Crystal record: YZn2Ga (P63/mmc)

The starting structure is a calculated one from the Alexandria database (agm002324113).

How was it computed?
Our DFT code relaxed the cell in r2SCAN, with our DFT code's soft PAW datasets, plane waves to 500 eV, Gaussian smearing of 0.1 eV. A copy was also relaxed with PBEsol (our DFT code) and the machine-learned potential PET-OMat-S.

Computing times, on virtual CPUs of a shared AMD EPYC server
Method | k-points | One run
r2SCAN (our DFT code) | 11×11×5 | 49 s on 1 CPU
r2SCAN (VASP) | 11×11×5 | not given
PBEsol (our DFT code) | 11×11×5 | 36 s on 1 CPU
r2SCAN-L (VASP) | 11×11×5 | not given
r2SCAN+D3(BJ)-ATM (our DFT code) | 11×11×5 | 39 s on 1 CPU
HSE06 (our DFT code) | 10×10×5 | 49 s on 8 CPUs
PET-OMat-S | n/a | under 1 s on 1 CPU
One run is the wall time to compute the 8-atom cell from scratch, at fixed geometry with those k-points, plus any analysis of its bands, orbitals and charges, which differs between methods.

The density of states is a broadened average over interpolated bands, and can be 20% or more from the value at the Fermi level itself.

Where are the atoms?
The crystal is hexagonal (P63/mmc). Its primitive cell in JSON:
{"lattice_angstrom": [[4.2977, 0.0, 0.0], [-2.1489, 3.7219, 0.0], [0.0, 0.0, 9.2491]], "species": ["Zn", "Zn", "Zn", "Zn", "Ga", "Ga", "Y", "Y"], "fractional": [[0.3333, 0.6667, 0.5868], [0.6667, 0.3333, 0.4132], [0.6667, 0.3333, 0.0868], [0.3333, 0.6667, 0.9132], [0.0, 0.0, 0.0], [0.0, 0.0, 0.5], [0.3333, 0.6667, 0.25], [0.6667, 0.3333, 0.75]]}

What does the calculation predict?
Property | r2SCAN | PBEsol | PET-OMat-S
Formation energy (eV/atom) | −0.444 | −0.414 | −0.390
Volume per atom (Å³) | 18.49 | 18.02 | 19.05
Bulk modulus (GPa) | n/a | 81 | 67
Density of states at E_F (states/eV per atom) | 0.16 | 0.18 | n/a
Shear modulus (GPa) | n/a | 43 | 25
Debye temperature from elasticity (K) | n/a | 322 | 250
Highest phonon at Γ (cm⁻¹) | n/a | 202 | 186

It has no band gap in r2SCAN. It has none in HSE06 either.

What is known of its stability?
At 0 K, PBEsol finds no imaginary vibration at the zone centre.